Monoclinic Ga4As3F3 from first principles

Ga4As3F3 was modelled from Ga4N3F3 (Cm; itself made from Al2O3 by substitution) by replacing N by As.

VASP relaxed the cell in r2SCAN, with PBE PAW potentials (F, Ga_d, As), a 520 eV cutoff, Gaussian smearing of 0.02 eV. That geometry also served for the hybrid HSE06@PBE (GPAW). A copy was also relaxed with PBEsol (VASP) and the machine-learned potential SevenNet-0.

Computing times, on virtual CPUs of a shared Intel Xeon server
Method | k-points | One run
r2SCAN (VASP) | 7×4×7 | not given
PBEsol (VASP) | 7×4×7 | not given
GLLB-SC (GPAW) | 7×4×7 | 2.8 min on 4 CPUs
HSE06@PBE (GPAW) | 4×2×4 | 2.9 min on 4 CPUs
SevenNet-0 | n/a | under 1 s on 1 CPU
One run is the wall time to compute the 10-atom cell from scratch, at fixed geometry with those k-points, plus any analysis of its bands, orbitals and charges, which differs between methods.

An atom moved by 1.2 Å as the cell relaxed, so its bonds may not be those that it was built with.

The crystal is monoclinic (Cm). Its primitive cell in fractional coordinates:
a, b, c = 4.039, 6.896, 6.973 Å; α, β, γ = 91.42°, 106.84°, 90°
As 0.406 0.4842 0.8121
As 0.6731 0.2526 0.3461
As 0.9503 0.995 0.9005
F 0.2609 0.9454 0.5218
F 0.1092 0.6082 0.2185
F 0.7402 0.6987 0.4804
Ga 0.2208 0.4314 0.4416
Ga 0.4947 0.1732 0.9894
Ga 0.7692 0.9607 0.5384
Ga 0.9666 0.6477 0.9333

Property | r2SCAN | HSE06@PBE | PBEsol | SevenNet-0
Band gap (eV) | 1.32 | 1.64 | 0.76 | n/a
Formation energy (eV/atom) | −1.323 | n/a | −1.147 | −1.081
Volume per atom (Å³) | 18.59 | n/a | 18.60 | 19.99
Harmonic-mean electron mass (m_e) | 0.105 | n/a | 0.072 | n/a
Harmonic-mean hole mass (m_e) | 0.19 | n/a | 0.13 | n/a

In r2SCAN the gap is direct; the valence edge is mainly As p; the conduction edge is mainly Ga s and As s.

At 0 K, SevenNet-0 finds it unstable against strain.